Relaxed structures: MnAu2

One point defect at a time was put into MnAu2: Mn vacancy; Au-on-Mn antisite; Au vacancy. The perfect cell has 27 atoms. Its lattice was held, and the atoms relaxed.

A neutral Mn vacancy in MnAu2 (I4/mmm), 27-atom cell, spin-polarized, relaxed in PBE:
{"group": "I4/mmm", "cell": {"a": 10.192, "c": 8.791}, "sites": [["Au", "4e", 0, 0, 0.3412], ["Au", "16m", 0.1634, 0.1634, 0.1582], ["Au", "16n", 0, 0.3325, 0.3392], ["Mn", "8h", 0.1688, 0.1688, 0.5], ["Mn", "8i", 0, 0.3327, 0]]}

A neutral Au-on-Mn antisite in MnAu2 (I4/mmm), 27-atom cell, spin-polarized, relaxed in PBE:
{"group": "I4/mmm", "cell": {"a": 10.192, "c": 8.791}, "sites": [["Au", "2a", 0, 0, 0], ["Au", "4e", 0, 0, 0.3399], ["Au", "16m", 0.1702, 0.1702, 0.1618], ["Au", "16n", 0, 0.3338, 0.3399], ["Mn", "8h", 0.1656, 0.1656, 0.5], ["Mn", "8i", 0, 0.3332, 0]]}

A neutral Au vacancy in MnAu2 (I4/mmm), 27-atom cell, spin-polarized, relaxed in PBE:
{"group": "I4mm", "cell": {"a": 10.192, "c": 8.791}, "sites": [["Au", "2a", 0, 0, 0.6432], ["Au", "8c", 0.1578, 0.1578, 0.1651], ["Au", "8c", 0.1678, 0.1678, 0.8386], ["Au", "8d", 0, 0.3324, 0.3408], ["Au", "8d", 0, 0.3335, 0.661], ["Mn", "2a", 0, 0, 0.9909], ["Mn", "8c", 0.1657, 0.1657, 0.4989], ["Mn", "8d", 0, 0.3316, 0.0021]]}
